Ga4HfGeSi2O14 (Cm)

This crystal was modelled from In2GeSiO7 (Cm; itself made from In2Si2O7 by substitution) by replacing 50% of the Ge by Hf in an ordered pattern, then replacing In by Ga.

How was it computed?
Structure relaxed by r2SCAN in the program VASP. Also run on that structure: the hybrid HSE06 (VASP).

Computing times, on virtual CPUs of a shared Intel Xeon server
Method | k-points | One run
r2SCAN (VASP) | 4×3×3 | 5.4 min on 2 CPUs
rSCAN (VASP) | 4×3×3 | 5.5 min on 2 CPUs
HSE06 (VASP) | 2×2×2 | 7.6 min on 8 CPUs
One run is the wall time to compute the 22-atom cell from scratch, at fixed geometry with those k-points, plus any analysis of its bands, orbitals and charges, which differs between methods.

A machine-learned potential finds that this structure, once disturbed, distorts and gains at least 16 meV per atom.

Where are the atoms?
The crystal is monoclinic, Cm (No. 8), with a = 10.274 Å, b = 7.924 Å, c = 6.501 Å, β = 107.6°. Its sites are O 4b (0.0928, 0.200, 0.860), 4b (0.0970, 0.320, 0.379), 4b (0.3621, 0.169, 0.555), 4b (0.3812, 0.327, 0.073), 2a (0.1993, 0, 0.223), 2a (0.7173, 0, 0.739), 2a (0.4178, 0, 0.982), 2a (0.8929, 0, 0.492), 2a (0.1509, 0, 0.589), 2a (0.6778, 0, 0.123); Si 2a (0.2783, 0, 0.478), 2a (0.7986, 0, 0.996); Hf 2a (0.2185, 0, 0.938); Ge 2a (0.7118, 0, 0.463); Ga 4b (0.0280, 0.307, 0.067), 4b (0.0073, 0.200, 0.554).

What does the calculation predict?
Property | Method and value
Band gap (eV) | r2SCAN gives 3.59, HSE06 gives 4.79
Formation energy (eV/atom) | r2SCAN gives −2.496
Volume per atom (Å³) | r2SCAN gives 11.47
Harmonic-mean electron mass (m_e) | r2SCAN gives 0.382

In r2SCAN the gap is direct; the valence edge is mainly O p; the conduction edge is mainly O s and Ga s.

What is known of its stability?
At 0 K, the machine-learned potential MACE-MPA-0 finds it unstable, with imaginary vibration at the zone centre (down to 79i cm⁻¹).